Relaxed structures: Y5HfN6

Hydrostatic pressure was applied to Y5HfN6. The atoms and the lattice relaxed at each pressure.

Y5HfN6 (C2/m), relaxed in PBEsol:
{"group": "C2/m", "cell": {"a": 5.86, "b": 10.15, "c": 5.856, "beta": 109.51}, "sites": [["Hf", "2d", 0, 0.5, 0.5], ["N", "4i", 0.2373, 0.5, 0.2592], ["N", "8j", 0.2389, 0.3412, 0.7404], ["Y", "2a", 0, 0, 0], ["Y", "4g", 0, 0.3337, 0], ["Y", "4h", 0, 0.1665, 0.5]]}

Y5HfN6 (C2/m), relaxed in HSE06:
{"group": "C2/m", "cell": {"a": 5.889, "b": 10.2, "c": 5.885, "beta": 109.51}, "sites": [["Hf", "2d", 0, 0.5, 0.5], ["N", "4i", 0.237, 0.5, 0.2594], ["N", "8j", 0.2388, 0.3415, 0.7404], ["Y", "2a", 0, 0, 0], ["Y", "4g", 0, 0.334, 0], ["Y", "4h", 0, 0.1666, 0.5]]}

Y5HfN6 (C2/m), relaxed in HSE12s:
{"group": "C2/m", "cell": {"a": 5.881, "b": 10.185, "c": 5.876, "beta": 109.51}, "sites": [["Hf", "2d", 0, 0.5, 0.5], ["N", "4i", 0.2369, 0.5, 0.2595], ["N", "8j", 0.2387, 0.3415, 0.7404], ["Y", "2a", 0, 0, 0], ["Y", "4g", 0, 0.334, 0], ["Y", "4h", 0, 0.1666, 0.5]]}

Y5HfN6 (C2/m), at 5 GPa, relaxed in r2SCAN:
{"group": "C2/m", "cell": {"a": 5.856, "b": 10.14, "c": 5.851, "beta": 109.51}, "sites": [["Hf", "2d", 0, 0.5, 0.5], ["N", "4i", 0.237, 0.5, 0.2594], ["N", "8j", 0.2388, 0.3414, 0.7403], ["Y", "2a", 0, 0, 0], ["Y", "4g", 0, 0.3336, 0], ["Y", "4h", 0, 0.1665, 0.5]]}

Y5HfN6 (C2/m), at 5 GPa, relaxed in PBEsol:
{"group": "C2/m", "cell": {"a": 5.812, "b": 10.064, "c": 5.808, "beta": 109.51}, "sites": [["Hf", "2d", 0, 0.5, 0.5], ["N", "4i", 0.2376, 0.5, 0.2589], ["N", "8j", 0.2392, 0.341, 0.7406], ["Y", "2a", 0, 0, 0], ["Y", "4g", 0, 0.3333, 0], ["Y", "4h", 0, 0.1665, 0.5]]}

Y5HfN6 (C2/m), at 5 GPa, relaxed in HSE06:
{"group": "C2/m", "cell": {"a": 5.84, "b": 10.114, "c": 5.836, "beta": 109.51}, "sites": [["Hf", "2d", 0, 0.5, 0.5], ["N", "4i", 0.2373, 0.5, 0.2591], ["N", "8j", 0.2391, 0.3412, 0.7406], ["Y", "2a", 0, 0, 0], ["Y", "4g", 0, 0.3336, 0], ["Y", "4h", 0, 0.1665, 0.5]]}

Y5HfN6 (C2/m), at 5 GPa, relaxed in HSE12s:
{"group": "C2/m", "cell": {"a": 5.833, "b": 10.101, "c": 5.829, "beta": 109.51}, "sites": [["Hf", "2d", 0, 0.5, 0.5], ["N", "4i", 0.2372, 0.5, 0.2592], ["N", "8j", 0.239, 0.3413, 0.7406], ["Y", "2a", 0, 0, 0], ["Y", "4g", 0, 0.3336, 0], ["Y", "4h", 0, 0.1665, 0.5]]}

Y5HfN6 (C2/m), at 10 GPa, relaxed in r2SCAN:
{"group": "C2/m", "cell": {"a": 5.811, "b": 10.062, "c": 5.806, "beta": 109.51}, "sites": [["Hf", "2d", 0, 0.5, 0.5], ["N", "4i", 0.2372, 0.5, 0.2591], ["N", "8j", 0.239, 0.3412, 0.7405], ["Y", "2a", 0, 0, 0], ["Y", "4g", 0, 0.3332, 0], ["Y", "4h", 0, 0.1665, 0.5]]}

Y5HfN6 (C2/m), at 10 GPa, relaxed in PBEsol:
{"group": "C2/m", "cell": {"a": 5.768, "b": 9.988, "c": 5.764, "beta": 109.5}, "sites": [["Hf", "2d", 0, 0.5, 0.5], ["N", "4i", 0.2378, 0.5, 0.2586], ["N", "8j", 0.2394, 0.3408, 0.7407], ["Y", "2a", 0, 0, 0], ["Y", "4g", 0, 0.333, 0], ["Y", "4h", 0, 0.1664, 0.5]]}

Y5HfN6 (C2/m), at 10 GPa, relaxed in HSE06:
{"group": "C2/m", "cell": {"a": 5.796, "b": 10.037, "c": 5.792, "beta": 109.51}, "sites": [["Hf", "2d", 0, 0.5, 0.5], ["N", "4i", 0.2376, 0.5, 0.2588], ["N", "8j", 0.2393, 0.341, 0.7408], ["Y", "2a", 0, 0, 0], ["Y", "4g", 0, 0.3332, 0], ["Y", "4h", 0, 0.1665, 0.5]]}

Y5HfN6 (C2/m), at 10 GPa, relaxed in HSE12s:
{"group": "C2/m", "cell": {"a": 5.79, "b": 10.026, "c": 5.786, "beta": 109.51}, "sites": [["Hf", "2d", 0, 0.5, 0.5], ["N", "4i", 0.2374, 0.5, 0.2589], ["N", "8j", 0.2393, 0.3411, 0.7408], ["Y", "2a", 0, 0, 0], ["Y", "4g", 0, 0.3332, 0], ["Y", "4h", 0, 0.1665, 0.5]]}

Y5HfN6 (C2/m), at 15 GPa, relaxed in r2SCAN:
{"group": "C2/m", "cell": {"a": 5.77, "b": 9.991, "c": 5.765, "beta": 109.51}, "sites": [["Hf", "2d", 0, 0.5, 0.5], ["N", "4i", 0.2374, 0.5, 0.2589], ["N", "8j", 0.2392, 0.3411, 0.7406], ["Y", "2a", 0, 0, 0], ["Y", "4g", 0, 0.3329, 0], ["Y", "4h", 0, 0.1664, 0.5]]}

Y5HfN6 (C2/m), at 15 GPa, relaxed in PBEsol:
{"group": "C2/m", "cell": {"a": 5.728, "b": 9.918, "c": 5.724, "beta": 109.5}, "sites": [["Hf", "2d", 0, 0.5, 0.5], ["N", "4i", 0.2379, 0.5, 0.2584], ["N", "8j", 0.2396, 0.3407, 0.7408], ["Y", "2a", 0, 0, 0], ["Y", "4g", 0, 0.3327, 0], ["Y", "4h", 0, 0.1664, 0.5]]}

Y5HfN6 (C2/m), at 15 GPa, relaxed in HSE06:
{"group": "C2/m", "cell": {"a": 5.756, "b": 9.967, "c": 5.752, "beta": 109.51}, "sites": [["Hf", "2d", 0, 0.5, 0.5], ["N", "4i", 0.2377, 0.5, 0.2586], ["N", "8j", 0.2395, 0.3409, 0.7409], ["Y", "2a", 0, 0, 0], ["Y", "4g", 0, 0.3329, 0], ["Y", "4h", 0, 0.1664, 0.5]]}

Y5HfN6 (C2/m), at 15 GPa, relaxed in HSE12s:
{"group": "C2/m", "cell": {"a": 5.751, "b": 9.958, "c": 5.746, "beta": 109.51}, "sites": [["Hf", "2d", 0, 0.5, 0.5], ["N", "4i", 0.2376, 0.5, 0.2587], ["N", "8j", 0.2394, 0.341, 0.7409], ["Y", "2a", 0, 0, 0], ["Y", "4g", 0, 0.333, 0], ["Y", "4h", 0, 0.1664, 0.5]]}
